Relaxed structures: MoCo3

In MoCo3, one Mo atom in 6 was replaced by Mn, Nb or W. All runs used one cell of 24 atoms, in which the atoms and the lattice relaxed.

Mn substituting for Mo in MoCo3 (P63/mmc), 1 in 6, spin-polarized, relaxed in r2SCAN:
{"group": "R32", "cell": {"a": 8.751, "c": 12.234}, "sites": [["Co", "9d", 0, 0.5053, 0], ["Co", "9e", 0, 0.8295, 0.5], ["Co", "18f", 0.0003, 0.5046, 0.3332], ["Co", "18f", 0.0005, 0.829, 0.1672], ["Mn", "3a", 0, 0, 0], ["Mo", "6c", 0, 0, 0.3317], ["Mo", "9e", 0, 0.3338, 0.5]]}

Nb substituting for Mo in MoCo3 (P63/mmc), 1 in 6, spin-polarized, relaxed in r2SCAN:
{"group": "R32", "cell": {"a": 8.77, "c": 12.319}, "sites": [["Co", "9d", 0, 0.5033, 0], ["Co", "9e", 0, 0.8301, 0.5], ["Co", "18f", 0.0005, 0.8276, 0.1681], ["Co", "18f", 0.0026, 0.5053, 0.3331], ["Mo", "6c", 0, 0, 0.3329], ["Mo", "9e", 0, 0.334, 0.5], ["Nb", "3a", 0, 0, 0]]}

Nb substituting for Mo in MoCo3 (P63/mmc), 1 in 6, spin-polarized, relaxed in PBEsol:
{"group": "R32", "cell": {"a": 8.743, "c": 12.127}, "sites": [["Co", "9d", 0, 0.5044, 0], ["Co", "9e", 0, 0.8292, 0.5], ["Co", "18f", 0.0006, 0.8264, 0.168], ["Co", "18f", 0.0026, 0.5063, 0.3331], ["Mo", "6c", 0, 0, 0.3326], ["Mo", "9e", 0, 0.3342, 0.5], ["Nb", "3a", 0, 0, 0]]}

W substituting for Mo in MoCo3 (P63/mmc), 1 in 6, spin-polarized, relaxed in r2SCAN:
{"group": "R32", "cell": {"a": 8.744, "c": 12.339}, "sites": [["Co", "9d", 0, 0.5035, 0], ["Co", "9e", 0, 0.8298, 0.5], ["Co", "18f", 0, 0.8296, 0.8333], ["Co", "18f", 0.0001, 0.5035, 0.3333], ["Mo", "6c", 0, 0, 0.3333], ["Mo", "9e", 0, 0.3331, 0.5], ["W", "3a", 0, 0, 0]]}
